Relaxed structures: Mn2CuAs2O8

One point defect at a time was put into Mn2CuAs2O8: O vacancy (site 2 of 4); O vacancy (site 4 of 4); H interstitial. The perfect cell has 26 atoms. Its lattice was held, and the atoms relaxed.

A neutral O vacancy (site 2 of 4) in Mn2CuAs2O8 (P-1), 26-atom cell, spin-polarized, relaxed in PBEsol:
25
Lattice="-3.2367 5.1083 -0.0892 -1.5193 -2.7143 6.2579 5.5913 2.3167 6.0292" pbc="T T T"
O -2.218 3.671 0.888
O 0.116 2.43 1.952
O -2.512 2.165 3.787
O 2.692 2.178 3.798
O 0.165 -0.296 4.083
Mn -1.53 0.516 4.21
Mn 0.252 5.407 4.168
As 2.937 3.632 4.69
As -2.476 3.525 4.997
O -0.696 3.87 5.002
O 3.987 1.248 5.98
O -1.188 1.342 5.986
Cu 0.409 2.44 6.061
Cu -4.642 2.485 6.066
O 2.061 3.435 6.183
O 1.452 0.841 7.198
As -2.06 1.084 7.481
As 3.142 1.052 7.465
Mn 2.452 4.316 7.937
Mn 0.543 -0.742 8.127
O 0.557 4.856 8.219
O -1.813 2.515 8.408
O 3.404 2.505 8.391
O 0.698 2.185 10.113
O 3.103 1.168 11.245

A neutral O vacancy (site 4 of 4) in Mn2CuAs2O8 (P-1), 26-atom cell, spin-polarized, relaxed in r2SCAN:
25
Lattice="-3.147 5.0898 -0.0002 -1.5061 -2.6115 6.3837 5.53 2.4768 6.2549" pbc="T T T"
O -2.176 3.737 1.146
O 0.11 2.677 2.35
O -2.512 2.363 3.965
O 0.339 0.057 4.205
Mn -1.702 0.457 4.443
Mn 0.627 5.396 4.359
As 2.936 3.405 4.69
As -2.24 3.744 4.901
O -0.571 3.906 5.276
O 2.001 3.532 6.222
O 0.816 6.428 6.214
Cu 0.42 2.502 6.304
Cu 2.383 7.559 6.261
O -1.179 1.452 6.396
O -3.065 3.543 6.401
O 1.395 1.098 7.344
As 3.068 1.264 7.684
As -2.025 1.358 7.876
Mn 0.447 -0.568 8.225
Mn 2.377 4.448 8.158
O 0.391 4.967 8.489
O 3.413 2.659 8.571
O -1.791 2.769 8.823
O 1.033 2.343 10.41
O 3.067 1.208 11.65

A neutral O vacancy (site 4 of 4) in Mn2CuAs2O8 (P-1), 26-atom cell, spin-polarized, relaxed in PBEsol:
25
Lattice="-3.2367 5.1083 -0.0892 -1.5193 -2.7143 6.2579 5.5913 2.3167 6.0292" pbc="T T T"
O -2.209 3.601 1.043
O 0.187 2.668 2.238
O -2.519 2.242 3.715
O 0.207 -0.09 3.992
Mn 0.509 5.289 4.141
Mn -1.745 0.396 4.356
As 2.899 3.371 4.529
As -2.338 3.689 4.654
O -0.674 3.903 5.013
O 3.947 1.261 5.95
O -1.207 1.323 6.102
Cu 0.408 2.389 6.124
O -3.157 3.395 6.154
O 2.012 3.438 6.154
O 1.462 0.807 7.219
As 3.138 1.053 7.468
As -2.065 1.183 7.601
Mn 2.452 4.233 7.851
Mn 0.447 -0.754 8.007
O 0.603 4.875 8.212
O 3.375 2.508 8.376
O -1.862 2.645 8.53
O 0.871 2.195 10.156
O 3.065 1.083 11.234
Cu 0.814 4.695 12.134

A neutral H interstitial in Mn2CuAs2O8 (P-1), 26-atom cell, spin-polarized, relaxed in r2SCAN:
27
Lattice="-3.147 5.0898 -0.0002 -1.5061 -2.6115 6.3837 5.53 2.4768 6.2549" pbc="T T T"
O -2.207 3.765 1.064
O -0.13 2.548 2.201
O -2.531 2.315 3.945
O 2.606 2.348 3.863
O 0.414 0.002 4.029
Mn 0.296 5.565 4.33
Mn -1.543 0.495 4.395
As 2.852 3.738 4.805
As -2.232 3.721 4.854
O -0.574 3.895 5.188
Cu 0.439 2.434 6.219
O -1.179 1.364 6.275
O 2.07 3.51 6.315
O -3.097 3.591 6.316
O 0.771 6.381 6.253
O 1.373 0.916 7.388
As 2.997 1.217 7.654
As -2.042 1.321 7.73
Mn 2.65 4.448 8.157
Mn 0.261 -0.674 8.311
H -0.1 4.109 8.437
O 0.505 4.877 8.496
O -1.646 2.734 8.603
O 3.345 2.504 8.663
O 0.758 2.484 10.419
O 3.005 1.307 11.517
Cu 3.975 -0.125 12.56

A neutral H interstitial in Mn2CuAs2O8 (P-1), 26-atom cell, spin-polarized, relaxed in PBEsol:
27
Lattice="-3.2367 5.1083 -0.0892 -1.5193 -2.7143 6.2579 5.5913 2.3167 6.0292" pbc="T T T"
O -2.227 3.654 0.971
O -0.02 2.518 2.119
O 2.657 2.213 3.687
O -2.56 2.224 3.768
O 0.31 -0.11 3.9
Mn 0.262 5.469 4.105
Mn -1.603 0.412 4.27
As 2.858 3.65 4.599
As -2.328 3.673 4.663
O -0.658 3.895 4.984
O 0.753 6.269 5.918
O -1.184 1.284 6.031
Cu 0.404 2.353 5.989
O 2.036 3.369 6.103
O -3.209 3.468 6.132
O 1.384 0.723 7.139
As 3.017 1.034 7.401
As -2.065 1.143 7.5
Mn 2.609 4.272 7.841
Mn 0.322 -0.815 8.073
H -0.138 3.954 8.143
O 0.482 4.732 8.187
O 3.337 2.364 8.396
O -1.713 2.604 8.355
O 0.673 2.253 10.054
O 3.003 1.149 11.197
Cu 4.022 -0.396 12.24
